Relaxed structures from a DFT study of interstitial C in AlP (F-43m)

They can include metastable forms and reference structures, such as a clean host or a free molecule. Learned potentials proposed many of the starting structures, and made any amorphous part.

A periodic cell (Al27CP27, charge +2), relaxed in r2SCAN:
55
Lattice="-8.2175 0 8.2175 0 8.2175 8.2175 -8.2175 8.2175 0" pbc="T T T"
Al -0.149 2.682 2.704
Al -2.702 5.433 2.769
Al -5.175 7.897 3.063
P -4.125 4.107 4.104
P -6.889 6.826 4.136
P -9.633 9.541 4.105
Al -2.705 2.754 5.437
Al -5.483 5.472 5.477
Al -8.243 8.232 5.499
Al -2.7 8.175 5.523
Al -5.545 10.97 5.485
Al -8.214 13.691 5.48
P -6.883 4.131 6.829
P -9.603 6.837 6.834
P -4.126 6.846 6.85
P -12.277 9.562 6.787
P -6.87 9.584 6.85
P -9.584 12.327 6.844
Al -5.165 3.042 7.908
Al -8.233 5.503 8.225
Al -2.702 5.51 8.192
Al -10.915 8.221 8.214
Al -5.496 8.223 8.218
Al -8.226 10.953 8.217
Al -2.821 10.977 8.2
Al -5.538 13.69 8.21
Al -0.122 8.251 8.274
P -9.623 4.109 9.534
P -12.289 6.8 9.556
P -6.864 6.856 9.577
C -15.705 9.578 9.625
P -14.079 9.562 9.565
P -9.587 9.586 9.591
P -4.136 9.589 9.582
P -6.867 12.322 9.588
P -12.28 12.381 9.626
P -9.621 15.065 9.636
Al -5.494 10.952 10.948
Al -8.228 13.672 10.943
Al -5.537 5.483 10.96
Al -8.219 8.214 10.956
Al -2.816 8.201 10.97
Al -10.899 10.965 10.957
P -9.583 6.847 12.328
P -6.863 9.595 12.317
P -15.125 12.271 12.263
P -9.593 12.349 12.344
P -12.388 15.051 12.339
P -12.282 9.635 12.376
Al -5.529 8.217 13.69
Al -8.222 10.952 13.668
Al -10.996 13.702 13.694
P -12.388 12.35 15.045
P -9.616 9.647 15.066
P -15.113 15.129 15.121

A periodic cell (Al27CP27, charge +4), relaxed in r2SCAN:
55
Lattice="-8.2175 0 8.2175 0 8.2175 8.2175 -8.2175 8.2175 0" pbc="T T T"
Al -0.075 0.069 0.082
Al -2.559 2.58 0.141
Al -5.584 5.588 0.078
Al -2.553 0.171 2.554
Al -0.132 2.584 2.564
Al -8.167 5.457 2.75
Al -5.478 2.766 2.764
Al -2.767 5.488 2.769
Al -5.466 8.168 2.751
P -4.098 4.103 4.103
P -6.826 6.822 4.107
P -9.561 9.59 4.154
Al -8.168 2.729 5.467
Al -2.759 2.763 5.481
Al -10.689 5.48 5.496
Al -5.464 5.453 5.47
Al -8.171 8.161 5.472
Al -2.743 8.168 5.471
Al -5.504 10.679 5.509
Al -5.589 0.087 5.591
Al -0.076 5.588 5.587
P -6.826 4.089 6.832
P -4.1 6.822 6.831
P -12.292 9.568 6.836
P -9.568 12.3 6.836
P -9.542 6.885 6.895
P -6.895 9.526 6.901
Al -5.46 2.727 8.172
Al -8.165 5.464 8.168
Al -2.74 5.458 8.172
Al -10.951 8.231 8.243
Al -5.466 8.159 8.175
Al -8.235 10.947 8.241
P -6.892 6.886 9.544
P -12.287 12.28 9.534
P -9.578 4.17 9.579
P -12.306 6.843 9.58
P -15.012 9.597 9.606
P -9.598 9.597 9.601
P -4.154 9.591 9.564
P -6.834 12.303 9.574
P -9.605 15.004 9.612
Al -5.49 5.478 10.685
Al -8.239 8.233 10.954
Al -10.957 10.944 10.964
P -9.576 6.842 12.306
P -12.302 9.54 12.308
P -6.834 9.572 12.295
P -9.535 12.283 12.296
P -12.531 14.758 12.534
P -14.766 12.525 12.562
C -13.306 13.321 13.291
P -12.57 12.537 14.758
P -9.601 9.598 15.018
P -15.157 15.156 15.16

A periodic cell (Al27CP27), relaxed in r2SCAN:
55
Lattice="-8.2175 0 8.2175 0 8.2175 8.2175 -8.2175 8.2175 0" pbc="T T T"
Al -8.212 8.198 0.158
Al -5.694 8.175 2.644
Al -2.772 5.452 2.693
Al -8.279 10.72 2.749
P -4.143 4.095 4.061
P -6.947 6.813 4.09
P -9.683 9.493 4.131
Al -2.717 2.745 5.4
Al -5.493 5.479 5.421
Al -5.558 10.943 5.433
Al -0.017 5.489 5.48
Al -8.299 8.161 5.504
P -12.21 9.483 6.674
P -6.829 4.072 6.811
P -4.131 6.862 6.777
P -6.893 9.547 6.819
P -9.598 12.324 6.81
P -9.614 6.738 6.864
Al -5.053 2.888 7.874
Al -2.688 5.547 8.137
Al -8.226 5.383 8.239
Al -10.97 8.156 8.196
Al -5.515 8.179 8.184
Al -8.255 10.924 8.181
Al -2.772 10.914 8.204
Al -5.519 13.659 8.174
P -12.211 12.445 9.508
P -9.597 4.01 9.601
P -6.87 6.797 9.559
P -12.417 6.85 9.552
P -9.615 9.548 9.553
P -4.151 9.54 9.565
P -6.891 12.299 9.554
P -9.636 15.039 9.596
P -14.371 10.422 9.738
C -15.592 9.245 9.844
Al -8.246 8.168 10.92
Al -10.975 10.949 10.89
Al -5.514 10.924 10.917
Al -13.765 13.584 10.917
Al -8.288 13.631 10.93
Al -2.822 8.144 10.958
P -12.429 9.591 12.212
P -9.629 6.83 12.294
P -6.872 9.545 12.284
P -15.185 12.276 12.313
P -9.617 12.261 12.331
P -12.404 14.968 12.299
Al -10.984 8.229 13.632
Al -5.52 8.158 13.649
Al -8.223 10.89 13.688
Al -11.009 13.634 13.681
P -12.375 12.265 15.044
P -9.583 9.546 15.089
P -15.101 15.098 15.097

A periodic cell (Al27CP27, atomic moments summing to 0.9 μB), relaxed in r2SCAN:
55
Lattice="-8.2175 0 8.2175 0 8.2175 8.2175 -8.2175 8.2175 0" pbc="T T T"
Al -8.214 8.218 0.171
Al -2.767 5.453 2.685
Al -5.73 8.16 2.693
Al -8.277 10.684 2.686
P -4.131 4.085 4.051
P -6.942 6.776 4.127
P -9.662 9.49 4.123
Al -2.727 2.732 5.406
Al -5.474 5.491 5.403
Al -5.528 10.908 5.436
Al -8.293 8.142 5.506
P -6.875 4.151 6.737
P -12.29 9.56 6.745
P -4.118 6.851 6.799
P -6.897 9.542 6.818
P -9.58 12.321 6.786
P -9.659 6.774 6.87
Al -5.14 3.078 7.85
Al -2.66 5.548 8.142
Al -8.25 5.41 8.215
Al -11.017 8.184 8.216
Al -5.515 8.181 8.184
Al -8.256 10.923 8.18
Al -2.768 10.909 8.188
Al -5.528 13.662 8.184
P -12.189 12.463 9.527
P -9.591 4.006 9.582
P -12.434 6.847 9.571
P -6.881 6.803 9.55
P -4.145 9.542 9.561
P -9.627 9.557 9.553
P -6.895 12.29 9.562
P -9.618 15.038 9.61
P -14.288 10.315 9.654
C -15.505 9.15 9.887
Al -5.519 5.417 10.909
Al -8.256 8.173 10.916
Al -11.009 10.913 10.915
Al -5.516 10.916 10.919
Al -2.817 8.149 10.956
Al -8.282 13.62 10.953
P -15.128 12.225 12.243
P -9.617 6.818 12.291
P -12.41 9.529 12.269
P -6.888 9.549 12.287
P -9.645 12.259 12.324
P -12.398 14.999 12.324
Al -8.207 5.463 13.647
Al -10.968 8.215 13.658
Al -5.531 8.187 13.672
Al -8.243 10.9 13.673
Al -11.018 13.63 13.691
P -9.565 9.541 15.091
P -12.388 12.265 15.052
P -15.111 15.091 15.092

A periodic cell (Al27CP27, charge -2), relaxed in r2SCAN:
55
Lattice="-8.2175 0 8.2175 0 8.2175 8.2175 -8.2175 8.2175 0" pbc="T T T"
Al -0.272 0.334 0.264
Al -2.842 0.017 2.843
P -6.807 6.828 4.019
P -4.076 4.065 4.081
P -9.572 9.58 4.095
Al -5.424 5.476 5.419
Al -8.177 8.181 5.413
Al -10.944 10.895 5.497
P -6.804 4.117 6.8
P -9.557 6.821 6.79
P -4.028 6.829 6.803
P -12.369 9.496 6.807
P -6.786 9.537 6.782
P -9.504 12.268 6.767
P -7.765 14.834 7.794
Al -10.756 13.73 8.143
Al -8.184 5.47 8.181
Al -10.948 8.181 8.18
Al -5.419 8.182 8.176
Al -8.163 10.908 8.166
Al -13.642 10.961 8.174
P -12.341 6.789 9.491
P -9.533 9.531 9.538
P -12.225 12.329 9.491
P -6.75 12.252 9.503
P -9.564 4.114 9.565
P -6.795 6.82 9.556
P -4.096 9.577 9.571
P -15.022 9.702 9.621
P -9.742 15.137 9.735
Al -8.131 13.734 10.727
Al -10.933 5.481 10.943
Al -13.665 8.193 10.864
Al -10.889 10.939 10.889
Al -13.622 13.632 10.902
Al -8.176 8.18 10.955
Al -5.487 10.891 10.952
Al -16.413 10.992 10.977
P -12.252 9.542 12.249
P -9.487 12.334 12.21
P -14.999 12.291 12.278
P -12.34 15.009 12.34
P -9.485 6.788 12.352
P -6.802 9.495 12.377
Al -13.621 10.913 13.622
Al -8.176 10.963 13.636
Al -10.896 13.63 13.614
Al -10.868 8.195 13.663
Al -16.154 13.744 13.78
Al -13.79 16.15 13.801
C -14.675 14.697 14.693
P -9.624 9.703 15.017
P -12.267 12.286 14.995
Al -13.754 13.737 16.162
Al -10.974 10.989 16.415

A periodic cell (Al27CP27, charge -1, atomic moments summing to 0.5 μB), relaxed in r2SCAN:
55
Lattice="-8.2175 0 8.2175 0 8.2175 8.2175 -8.2175 8.2175 0" pbc="T T T"
Al -8.149 8.287 0.227
Al -5.775 8.254 2.651
Al -8.246 10.681 2.725
P -4.127 4.093 4.049
P -6.925 6.801 4.104
P -9.684 9.483 4.129
Al -2.725 2.727 5.402
Al -5.481 5.501 5.391
Al -8.299 8.134 5.494
Al -5.551 10.919 5.457
Al -8.22 13.704 5.5
P -6.845 4.135 6.712
P -12.25 9.501 6.685
P -4.113 6.86 6.79
P -6.901 9.521 6.832
P -9.597 12.318 6.81
P -9.642 6.736 6.857
Al -5.123 2.965 7.81
Al -2.649 5.568 8.148
Al -8.236 5.364 8.209
Al -11 8.156 8.195
Al -5.515 8.154 8.197
Al -8.257 10.917 8.184
Al -2.756 10.915 8.209
Al -5.518 13.677 8.193
P -9.621 9.533 9.549
P -12.166 12.435 9.469
P -9.592 4.009 9.612
P -6.876 6.753 9.555
P -12.44 6.879 9.578
P -4.146 9.531 9.566
P -6.893 12.295 9.564
P -9.595 15.068 9.603
P -14.358 10.58 9.67
C -15.488 9.243 9.92
Al -10.987 5.472 10.901
Al -8.247 8.144 10.913
Al -11.02 10.91 10.889
Al -5.512 10.915 10.921
Al -13.792 13.457 10.866
Al -8.28 13.639 10.954
Al -11.046 16.339 10.968
P -9.621 6.826 12.312
P -6.881 9.532 12.278
P -12.428 9.557 12.262
P -15.194 12.246 12.342
P -9.642 12.249 12.307
P -12.434 14.922 12.267
Al -5.513 8.14 13.637
Al -10.977 8.249 13.655
Al -8.236 10.9 13.668
Al -11.026 13.62 13.669
P -9.556 9.553 15.101
P -12.381 12.265 15.064
P -15.1 15.122 15.118

A periodic cell (Al27CP27, charge +1, atomic moments summing to 0.5 μB), relaxed in r2SCAN:
55
Lattice="-8.2175 0 8.2175 0 8.2175 8.2175 -8.2175 8.2175 0" pbc="T T T"
Al -5.476 2.736 2.745
Al -0.21 2.72 2.676
Al -2.699 5.439 2.768
Al -5.218 7.956 2.889
P -4.107 4.108 4.119
P -6.849 6.835 4.102
P -9.638 9.559 4.117
Al -5.537 10.96 5.438
Al -5.504 0.012 5.512
Al -8.204 2.731 5.486
Al -5.48 5.469 5.482
Al -8.217 8.231 5.463
Al -2.724 8.19 5.491
Al -10.924 10.967 5.467
P -9.57 6.839 6.814
P -4.115 6.848 6.845
P -12.25 9.57 6.817
P -6.856 9.588 6.834
P -6.84 4.107 6.865
P -9.571 12.337 6.85
Al -5.198 2.94 8.061
Al -8.214 5.497 8.217
Al -2.709 5.505 8.204
Al -10.895 8.203 8.213
Al -5.486 8.224 8.209
Al -8.211 10.954 8.214
Al -2.812 10.982 8.188
Al -5.506 13.693 8.215
Al -0.173 8.251 8.303
P -9.645 4.147 9.52
P -14.271 9.524 9.548
P -12.226 6.755 9.55
P -6.851 6.86 9.581
C -15.922 9.628 9.609
P -9.57 9.588 9.593
P -4.125 9.591 9.581
P -6.847 12.319 9.591
P -12.246 12.402 9.635
P -9.635 15.04 9.644
Al -5.515 5.481 10.962
Al -8.206 8.219 10.966
Al -2.804 8.203 10.979
Al -10.9 10.965 10.961
Al -8.216 13.671 10.952
P -15.137 12.282 12.247
P -9.573 6.848 12.332
P -12.292 9.613 12.335
P -6.844 9.593 12.337
P -9.571 12.335 12.356
P -12.383 15.059 12.356
Al -16.415 13.704 13.706
Al -10.981 13.696 13.693
P -9.634 9.628 15.05
P -12.394 12.338 15.021
P -15.108 15.141 15.151

A periodic cell (Al27CP27, charge +3, atomic moments summing to 0.4 μB), relaxed in r2SCAN:
55
Lattice="-8.2175 0 8.2175 0 8.2175 8.2175 -8.2175 8.2175 0" pbc="T T T"
Al -5.561 5.56 0.041
Al -0.055 0.053 0.059
Al -2.586 2.592 0.12
Al -2.618 0.052 2.628
Al -0.064 2.619 2.624
Al -8.172 5.454 2.74
Al -5.468 8.171 2.746
Al -5.481 2.758 2.762
Al -2.762 5.495 2.765
P -4.096 4.102 4.102
P -6.831 6.822 4.109
P -9.573 9.577 4.146
Al -8.179 2.736 5.468
Al -2.754 2.753 5.483
Al -10.722 5.478 5.478
Al -5.465 5.452 5.471
Al -8.182 8.169 5.475
Al -2.748 8.176 5.472
Al -5.497 10.714 5.494
Al -5.556 0.063 5.556
Al -0.051 5.563 5.566
P -6.836 4.098 6.841
P -4.105 6.824 6.837
P -12.302 9.577 6.842
P -9.575 12.306 6.837
P -9.554 6.875 6.889
P -6.884 9.535 6.89
Al -5.463 2.73 8.18
Al -8.183 5.463 8.187
Al -2.736 5.456 8.179
Al -10.959 8.228 8.24
Al -5.468 8.171 8.189
Al -8.228 10.956 8.234
P -12.29 12.285 9.547
P -9.576 4.154 9.598
P -12.317 6.84 9.578
P -6.888 6.88 9.56
P -15.017 9.589 9.596
P -9.592 9.595 9.591
P -4.144 9.573 9.59
P -6.829 12.308 9.575
P -9.584 15.011 9.591
Al -5.475 5.476 10.719
Al -8.241 8.234 10.963
Al -10.955 10.94 10.96
P -9.581 6.847 12.319
P -12.306 9.546 12.305
P -6.844 9.582 12.306
P -9.545 12.289 12.294
P -12.504 14.845 12.505
P -14.81 12.523 12.551
C -13.296 13.35 13.257
P -12.564 12.537 14.77
P -9.597 9.594 15.022
P -15.137 15.15 15.135

A periodic cell (Al27CP27, charge +2), relaxed in r2SCAN:
55
Lattice="-8.2175 0 8.2175 0 8.2175 8.2175 -8.2175 8.2175 0" pbc="T T T"
Al -0.019 2.648 2.643
Al -5.363 8.106 2.746
Al -5.472 2.762 2.761
Al -8.212 5.455 2.757
P -4.066 4.113 4.11
P -6.84 6.844 4.076
P -9.571 9.546 4.065
Al -2.87 8.187 5.391
Al -10.845 11.003 5.44
Al -8.2 2.748 5.464
Al -10.947 5.487 5.487
Al -5.483 5.45 5.452
Al -8.2 8.206 5.464
Al -13.557 8.332 5.479
Al -5.553 10.969 5.467
P -6.833 4.077 6.85
P -9.548 6.832 6.83
P -4.157 6.838 6.843
P -12.158 9.616 6.832
P -6.871 9.591 6.844
P -9.56 12.379 6.891
Al -13.565 10.96 8.107
Al -2.878 5.385 8.205
Al -8.195 5.465 8.206
C -15.53 8.203 8.219
Al -10.842 8.22 8.224
Al -5.518 8.217 8.215
Al -0.993 8.19 8.238
Al -8.194 10.973 8.231
Al -2.873 11.042 8.227
Al -13.572 5.477 8.327
P -14.92 9.413 9.364
P -9.573 4.075 9.543
P -12.176 6.835 9.61
P -6.865 6.847 9.588
P -9.538 9.612 9.613
P -4.152 9.592 9.587
P -12.399 12.275 9.634
P -6.83 12.363 9.591
P -9.874 14.897 9.758
Al -10.856 5.441 10.998
Al -5.544 5.468 10.97
Al -8.189 8.228 10.973
Al -2.882 8.224 11.045
Al -10.943 10.948 10.95
P -12.399 9.634 12.279
P -15.144 12.325 12.319
P -9.595 12.318 12.337
P -9.562 6.889 12.366
P -6.824 9.59 12.359
P -12.399 15.024 12.378
Al -16.425 13.79 13.788
P -9.846 9.73 14.916
P -12.402 12.376 15.019
P -14.872 15.282 15.243

A periodic cell (Al27CP27, charge +2), relaxed in r2SCAN:
55
Lattice="-8.2175 0 8.2175 0 8.2175 8.2175 -8.2175 8.2175 0" pbc="T T T"
Al -2.757 5.466 2.74
Al -5.543 7.923 2.679
Al -0.221 2.997 3.002
P -4.121 4.09 4.088
P -6.924 6.771 4.129
P -9.607 9.567 4.116
Al -2.748 2.745 5.47
Al -5.471 5.456 5.461
Al -0.061 5.55 5.518
Al -8.226 8.211 5.494
Al -2.767 8.204 5.456
Al -5.52 10.955 5.486
P -6.884 4.11 6.843
P -9.595 6.836 6.836
P -4.146 6.87 6.819
P -12.315 9.565 6.831
P -6.867 9.585 6.838
P -9.6 12.333 6.839
Al -5.216 2.993 8.004
Al -8.216 5.505 8.223
Al -2.704 5.55 8.159
Al -10.939 8.205 8.209
Al -5.491 8.236 8.212
Al -2.744 10.911 8.202
Al -8.227 10.955 8.205
Al -5.491 13.618 8.169
Al -8.2 16.315 8.241
P -12.315 6.774 9.507
C -15.137 8.976 9.534
P -9.599 4.109 9.553
P -6.861 6.873 9.574
P -9.599 9.588 9.563
P -4.117 9.59 9.579
P -6.86 12.31 9.574
P -12.253 12.438 9.589
P -9.596 15.049 9.617
P -14.436 10.257 10.213
Al -5.481 5.56 10.95
Al -8.231 8.233 10.939
Al -2.764 8.218 10.935
Al -10.951 10.949 10.92
Al -5.498 10.94 10.941
Al -8.261 13.617 10.95
P -12.47 9.593 12.188
P -9.618 6.873 12.295
P -6.861 9.58 12.315
P -9.616 12.276 12.34
P -12.311 15.078 12.339
P -15.065 12.442 12.394
Al -5.495 8.22 13.669
Al -8.227 10.911 13.69
Al -10.96 13.675 13.689
P -12.313 12.28 15.034
P -9.569 9.544 15.079
P -15.038 15.056 15.055

A periodic cell (Al27CP27, charge +1, atomic moments summing to 0.4 μB), relaxed in r2SCAN:
55
Lattice="-8.2175 0 8.2175 0 8.2175 8.2175 -8.2175 8.2175 0" pbc="T T T"
Al -5.498 2.842 2.665
Al -5.494 8.181 2.715
Al -8.29 10.82 2.693
P -4.128 4.144 4.093
P -6.885 6.853 4.098
P -9.673 9.536 4.136
Al -8.248 13.568 5.387
Al -5.498 0.851 5.472
Al -8.317 2.844 5.484
Al -2.696 2.845 5.462
Al -5.507 5.5 5.47
Al -8.268 8.181 5.488
Al -2.75 8.18 5.458
Al -5.512 10.858 5.473
P -9.651 6.815 6.848
P -4.136 6.853 6.847
P -6.885 4.146 6.85
P -6.899 9.54 6.864
P -9.58 12.37 6.877
P -12.211 9.834 6.984
Al -8.275 5.464 8.239
Al -2.759 5.509 8.222
Al -10.981 8.194 8.218
Al -5.523 8.18 8.233
Al -8.245 10.936 8.211
Al -5.423 13.569 8.211
Al -5.519 2.843 8.281
Al -2.727 10.823 8.252
P -12.352 6.816 9.548
P -15.062 9.537 9.527
P -6.91 12.368 9.545
P -9.618 4.046 9.582
P -6.887 6.815 9.614
P -4.173 9.54 9.633
P -9.617 9.58 9.585
P -12.324 12.37 9.617
P -9.618 15.108 9.582
Al -10.96 5.468 10.924
Al -8.258 13.724 10.94
Al -8.251 8.195 10.95
Al -10.991 10.938 10.955
Al -13.812 13.57 10.953
Al -11.1 16.371 11.061
P -7.015 9.829 12.185
P -9.585 6.814 12.314
P -12.338 9.541 12.303
P -15.132 12.16 12.284
P -9.654 12.369 12.287
P -12.544 14.814 12.511
C -13.719 15.41 13.704
Al -10.988 13.567 13.778
P -14.915 14.814 14.875
P -9.566 9.539 15.024
P -12.324 12.157 15.094
Al -16.356 16.372 16.317

A periodic cell (Al27CP27, charge +1, atomic moments summing to 0.5 μB), relaxed in r2SCAN:
55
Lattice="-8.2175 0 8.2175 0 8.2175 8.2175 -8.2175 8.2175 0" pbc="T T T"
P -4.109 4.077 4.019
P -6.832 6.784 4.011
P -9.586 9.527 4.037
Al -2.746 2.697 5.367
Al -5.47 5.43 5.402
Al -8.202 8.142 5.372
Al -5.494 10.926 5.448
Al -8.202 13.642 5.44
Al -2.732 8.179 5.463
P -6.807 9.488 6.733
P -9.622 12.289 6.745
P -6.817 4.088 6.822
P -9.545 6.775 6.762
P -4.101 6.78 6.791
P -12.328 9.597 6.783
Al -10.917 8.165 8.031
Al -8.248 10.801 7.983
Al -5.449 8.169 8.149
Al -8.222 5.421 8.176
Al -13.7 10.912 8.195
Al -5.483 13.644 8.201
Al -10.935 13.651 8.165
C -9.579 9.424 8.749
P -9.585 4.059 9.534
P -6.846 6.827 9.531
P -12.275 6.854 9.508
P -15.071 9.546 9.54
P -4.109 9.541 9.526
P -6.915 12.203 9.477
P -9.583 15.02 9.53
P -12.328 12.306 9.552
P -9.327 9.971 10.291
Al -8.219 2.694 10.908
Al -10.955 5.439 10.872
Al -5.485 5.458 10.923
Al -13.693 8.171 10.877
Al -2.742 8.167 10.892
Al -5.472 10.926 10.867
Al -8.208 13.639 10.866
Al -8.036 8.035 11.121
Al -11.179 11.133 11.217
P -9.604 6.792 12.295
P -12.374 9.517 12.332
P -15.064 12.291 12.273
P -12.327 15.038 12.29
P -6.775 9.588 12.352
P -9.568 12.376 12.365
Al -8.21 10.937 13.706
Al -10.985 13.678 13.693
Al -13.671 16.369 13.701
P -9.582 9.552 15.03
P -12.345 12.293 15.036
P -15.061 15.011 15.034
Al -10.963 10.916 16.386
Al -16.431 16.387 16.388

A periodic cell (Al27CP27, atomic moments summing to 0.9 μB), relaxed in r2SCAN:
55
Lattice="-8.2175 0 8.2175 0 8.2175 8.2175 -8.2175 8.2175 0" pbc="T T T"
Al -2.52 0.165 2.589
Al -5.474 2.755 2.769
Al -0.004 2.759 2.756
Al -8.175 5.484 2.763
Al -2.744 5.5 2.766
Al -5.478 8.235 2.77
P -4.113 4.13 4.133
P -6.839 6.867 4.147
P -9.558 9.648 4.156
Al -8.175 2.729 5.525
Al -2.783 2.736 5.513
Al -5.471 5.494 5.517
Al -8.203 8.238 5.506
Al -2.735 8.233 5.511
Al -5.488 10.975 5.495
Al -8.276 13.688 5.538
Al -10.755 5.379 5.555
P -12.39 9.55 6.828
P -6.834 4.128 6.891
P -9.56 6.881 6.9
P -4.107 6.873 6.888
P -6.843 9.614 6.881
P -9.651 12.32 6.906
Al -10.966 2.784 8.214
Al -13.7 5.503 8.232
Al -16.414 8.25 8.239
Al -10.992 8.234 8.225
Al -5.479 8.233 8.245
Al -8.237 10.967 8.247
Al -8.209 5.49 8.253
Al -13.67 10.981 8.264
Al -10.985 13.718 8.289
P -9.598 4.132 9.608
P -12.338 6.864 9.61
P -6.887 6.9 9.59
P -15.056 9.616 9.618
P -9.642 9.62 9.599
P -4.102 9.627 9.591
P -6.832 12.328 9.596
P -9.5 15.07 9.56
P -12.388 12.415 9.7
Al -8.256 8.257 10.966
Al -10.981 10.995 10.993
Al -5.659 5.559 11.093
P -11.655 14.894 12.053
P -6.881 9.63 12.32
P -9.489 12.266 12.34
P -9.592 6.868 12.353
P -12.329 9.605 12.363
P -15.146 12.302 12.39
C -13.296 15.057 12.493
Al -5.677 8.187 13.723
P -12.322 12.379 15.047
P -9.586 9.613 15.096
P -15.144 15.05 15.14

A periodic cell (Al27CP27), relaxed in r2SCAN:
55
Lattice="-8.2175 0 8.2175 0 8.2175 8.2175 -8.2175 8.2175 0" pbc="T T T"
Al -5.513 5.461 0.072
Al -10.349 8.619 2.544
Al -5.475 2.722 2.827
Al -8.212 5.49 2.791
Al -2.765 5.49 2.788
Al -5.489 8.229 2.778
P -4.123 4.125 4.171
P -6.851 6.866 4.163
P -9.419 9.765 4.263
Al -5.495 5.489 5.543
Al -2.766 8.22 5.537
Al -8.194 8.209 5.57
Al -5.526 10.918 5.57
Al -10.984 10.991 5.563
Al -8.279 13.669 5.568
P -9.691 6.862 6.809
P -12.371 9.542 6.814
P -6.886 4.118 6.874
P -4.124 6.853 6.923
P -6.842 9.55 6.985
P -9.643 12.341 6.972
Al -8.116 0.044 8.141
Al -10.948 2.783 8.208
Al -8.289 5.496 8.214
Al -10.994 8.235 8.237
Al -13.699 10.953 8.224
Al -8.252 10.942 8.297
Al -5.482 8.147 8.353
Al -11.02 13.728 8.357
P -9.409 15.095 9.487
P -9.613 4.127 9.622
P -12.348 6.854 9.626
P -15.062 9.612 9.612
P -9.638 9.585 9.648
P -4.068 9.6 9.643
P -6.925 6.807 9.671
P -12.412 12.331 9.681
P -6.856 12.295 9.667
Al -8.157 2.823 10.976
Al -8.263 8.213 11.014
Al -11.009 10.967 11.002
P -11.96 15.347 11.085
Al -13.772 13.711 11.178
P -9.622 6.84 12.398
P -6.842 9.547 12.379
P -12.361 9.591 12.395
P -15.116 12.298 12.447
P -9.699 12.428 12.351
C -12.746 14.857 12.548
Al -11.24 13.847 13.624
Al -13.655 16.238 13.647
Al -8.257 11.001 13.681
P -9.589 9.62 15.074
P -12.375 12.347 15.093
P -15.05 15.025 15.078

A periodic cell (Al64CP64, charge +2), relaxed in r2SCAN:
129
Lattice="-10.9567 0 10.9567 0 10.9567 10.9567 -10.9567 10.9567 0" pbc="T T T"
Al -5.48 2.741 2.739
Al -0.153 2.7 2.71
Al -8.209 5.469 2.74
Al -2.736 5.482 2.751
Al -5.414 8.166 2.77
Al -7.903 10.647 3.049
P -4.1 4.106 4.106
P -6.837 6.841 4.112
P -9.603 9.552 4.146
P -12.361 12.288 4.128
Al -8.208 2.742 5.467
Al -2.736 2.747 5.484
Al -5.455 5.478 5.479
Al -8.197 8.186 5.509
Al -5.415 10.921 5.529
Al -10.959 10.967 5.506
Al -8.254 13.706 5.486
P -6.837 4.112 6.841
P -9.595 6.849 6.849
P -4.09 6.849 6.848
P -12.325 9.581 6.845
P -15.048 12.314 6.831
P -12.312 15.064 6.842
P -6.838 9.583 6.856
P -9.582 12.323 6.855
Al -5.413 2.764 8.166
Al -8.196 5.508 8.187
Al -10.954 8.225 8.223
Al -5.455 8.215 8.218
Al -2.735 10.94 8.214
Al -13.681 10.957 8.216
Al -8.209 10.956 8.227
Al -10.951 13.698 8.221
Al -5.503 13.702 8.213
Al -13.668 16.443 8.21
Al -8.228 16.441 8.214
P -17.734 12.302 9.528
P -9.6 4.144 9.552
P -12.324 6.847 9.579
P -6.838 6.855 9.585
P -15.051 9.577 9.575
P -9.581 9.589 9.586
P -4.101 9.591 9.592
P -12.316 12.325 9.583
P -6.848 12.329 9.589
P -15.037 15.071 9.582
P -9.584 15.069 9.585
P -12.31 17.812 9.591
Al -7.895 3.044 10.648
Al -5.415 5.527 10.929
Al -2.736 8.212 10.947
Al -2.791 13.717 10.941
Al -10.955 5.506 10.963
Al -13.679 8.218 10.955
Al -8.209 8.228 10.954
Al -16.367 10.957 10.953
Al -10.947 10.959 10.957
Al -5.481 10.957 10.956
Al -0.141 10.989 10.998
Al -13.667 13.7 10.952
Al -8.22 13.698 10.957
Al -10.95 16.431 10.955
Al -5.501 16.442 10.953
Al -8.25 19.168 10.951
P -12.356 4.128 12.284
P -15.049 6.834 12.309
P -9.582 6.858 12.32
P -17.739 9.536 12.298
P -12.315 9.586 12.324
P -6.848 9.592 12.326
C -21.216 12.328 12.347
P -19.595 12.313 12.308
P -15.035 12.327 12.327
P -9.583 12.329 12.326
P -4.115 12.328 12.325
P -12.316 15.07 12.329
P -6.847 15.065 12.325
P -15.049 17.821 12.344
P -9.581 17.799 12.331
P -17.738 15.118 12.359
P -12.357 20.528 12.368
Al -8.252 5.484 13.701
Al -10.95 8.222 13.698
Al -5.501 8.212 13.699
Al -2.789 10.942 13.714
Al -13.665 10.953 13.7
Al -8.22 10.958 13.696
Al -16.359 13.702 13.697
Al -10.946 13.696 13.694
Al -13.677 16.438 13.697
Al -10.955 19.147 13.688
P -20.579 14.997 14.994
P -12.311 6.843 15.063
P -15.035 9.583 15.07
P -9.584 9.587 15.066
P -12.314 12.331 15.068
P -6.847 12.328 15.062
P -17.74 12.363 15.115
P -15.047 15.082 15.08
P -9.581 15.069 15.066
P -17.826 17.792 15.065
P -12.324 17.812 15.074
P -15.098 20.531 15.079
Al -13.667 8.208 16.446
Al -8.227 8.215 16.439
Al -10.949 10.956 16.43
Al -5.499 10.956 16.441
Al -13.676 13.7 16.435
Al -21.903 16.415 16.416
Al -16.445 16.439 16.436
Al -10.953 16.431 16.428
Al -13.707 19.176 16.436
P -12.309 9.592 17.811
P -15.049 12.348 17.821
P -9.581 12.334 17.795
P -17.824 15.069 17.791
P -12.323 15.078 17.809
P -20.555 17.808 17.805
P -15.075 17.808 17.804
P -17.825 20.547 17.817
Al -10.952 13.692 19.145
Al -8.247 10.956 19.167
Al -13.706 16.44 19.173
Al -21.901 19.196 19.197
Al -16.445 19.176 19.172
P -12.354 12.373 20.529
P -15.098 15.084 20.527
P -17.824 17.822 20.543
P -20.57 20.62 20.615
